Computed properties of Pb10SSeTe8 (C2/m)

The starting structure is that of Pb5SeTe4 (I4/mmm), with half of the Se replaced by S in one ordered arrangement.

PBEsol: plane-wave DFT (GPAW), gave the structure
HSE06: hybrid DFT (VASP), at the PBEsol geometry
PET-OMat-S: machine-learned potential, relaxed for itself

Computing times, on virtual CPUs of a shared Intel Xeon server
Method | k-points | One run
PBEsol (GPAW) | 5×2×5 | 18 min on 8 CPUs
r2SCAN (VASP) | 5×2×5 | not given
HSE06 (VASP) | 3×1×3 | not given
PET-OMat-S | n/a | under 1 s on 1 CPU
One run is the wall time to compute the 20-atom cell from scratch, at fixed geometry with those k-points, plus any analysis of its bands, orbitals and charges, which differs between methods.

A machine-learned potential finds that this structure, once disturbed, distorts and gains at least 7 meV per atom. Spin-orbit coupling is left out of the properties listed below, though the crystal holds Pb and Te. The formation energy's elemental references include the S8 molecule.

data_Pb10SSeTe8
_symmetry_space_group_name_H-M 'C2/m'
_symmetry_Int_Tables_number 12
_cell_length_a 31.941
_cell_length_b 4.496
_cell_length_c 9.005
_cell_angle_alpha 90
_cell_angle_beta 98.11
_cell_angle_gamma 90
loop_
_atom_site_label
_atom_site_fract_x
_atom_site_fract_y
_atom_site_fract_z
S1 0 0.5 0
Se1 0 0.5 0.5
Te1 0.0998 0 0.2998
Te2 0.3019 0 0.4008
Te3 0.1002 0 0.8003
Te4 0.6968 0 0.0983
Pb1 0.2013 0 0.3502
Pb2 0.4045 0 0.4521
Pb3 0.0001 0 0.756
Pb4 0.7981 0 0.1487
Pb5 0.593 0 0.0465

At 0 K, PET-OMat-S finds it unstable, with imaginary vibration at the zone centre (down to 66i cm⁻¹).

Property | PBEsol | HSE06 | PET-OMat-S
Band gap (eV) | 0.28 | 0.74 | n/a
Formation energy (eV/atom) | −0.375 | n/a | −0.423
Volume per atom (Å³) | 32.01 | n/a | 34.13
Bulk modulus (GPa) | n/a | n/a | 38

The PBEsol gap is so narrow that the bands may be crossed or inverted.